Magnetic moments of Ag3Cr2NiO6 (C2/m)

The starting structure is that of Cu3V2NiO6 (C2/m), with V replaced by Cr, and Cu replaced by Ag.

VASP relaxed the atoms and the lattice in PBE+U, with PBE PAW potentials (O, Cr_pv, Ni_pv, Ag), a 520 eV cutoff, Gaussian smearing of 0.05 eV, U = 3.7 eV on Cr d, U = 6.2 eV on Ni d and 3×3×4 k-points along the computed cell's own vectors. r2SCAN was run once at that geometry, with no U, from the same starting spins. Its potential for Cr has the 3p shell in the core. The spins are collinear and spin–orbit coupling is left out, so no moment has an orbital part. An atom's moment is the part within a sphere round it, so the atoms' moments needn't add up to the cell's. In a test, such moments on V to Ni lay typically 0.2 to 0.4 μB from measured ordered moments. In a test, a search of spin orders like the one below ended with antiparallel spins for three in four known antiferromagnets, and with parallel ones for seven in eight ferromagnets.

Computing times, on virtual CPUs of a shared Intel Xeon server
Method | k-points | Work | Runs | Total CPU time
PBE+U (VASP) | 3×3×4 | 1 cell of 24 atoms, relaxed | 10 | 8 h
r2SCAN (VASP) | 3×3×4 | 1 cell of 24 atoms, fixed geometry | 1 | 74 min
A total includes any relaxation, mostly from another method's geometry, and further runs for band edges, spin states, other properties or references, whose cells and meshes can differ.

In a metal, r2SCAN tends to overstate moments. The PBE+U formation energy is against the pure elements, each relaxed by the same method but with no U on Cr or Ni. It includes the fitted corrections of Wang et al. (2021) that the Materials Project uses: −0.687 eV for each O, −1.999 eV for each Cr and −2.541 eV for each Ni. In a test on known compounds, such values lay typically 0.05 eV per atom from measured enthalpies, and over 0.18 in one case of ten. It doesn't show whether the crystal is stable against other compounds.

The crystal is monoclinic, C2/m (No. 12), with a = 5.282 Å, b = 9.138 Å, c = 6.403 Å, β = 105.9°. These and the sites are of the conventional cell, and the computed one has 24 atoms.

Element | Site | Position | Spin moment in PBE+U (μB) | Spin moment in r2SCAN (μB)
O | 4i | 0.3933, 0, 0.1648 | −0.07 | −0.01
O | 8j | 0.3853, 0.3313, 0.1642 | −0.07 | −0.02
Cr | 4g | 0, 0.3335, 0 | 2.93 | 2.82
Ni | 2a | 0, 0, 0 | 1.68 | 1.38
Ag | 2d | 0, 1/2, 1/2 | −0.08 | −0.03
Ag | 4h | 0, 0.1707, 1/2 | −0.08 | −0.03

Net spin moment of the 24-atom cell: PBE+U gives 14.00 μB, r2SCAN gives 13.99 μB
Formation energy: PBE+U gives −1.408 eV/atom
Volume: PBE+U gives 12.39 Å³ per atom

In PBE+U the state given has parallel spins, and no gap or one of under 0.1 eV. Its spins started with sizes of 4 μB on Cr and 1 μB on Ni. The crystal was first relaxed from a start with parallel spins, and two other patterns of signs were then tried at that geometry. The first state is the one given. The nearest other had antiparallel spins that don't cancel, with a net moment of 11.04 μB for this cell, and lay 22 meV per atom of Cr or Ni above it. An order that wasn't tried may lie lower. The relaxation kept the symmetry of the atoms and their starting spins. Any distortions of under 0.02 Å were then averaged out.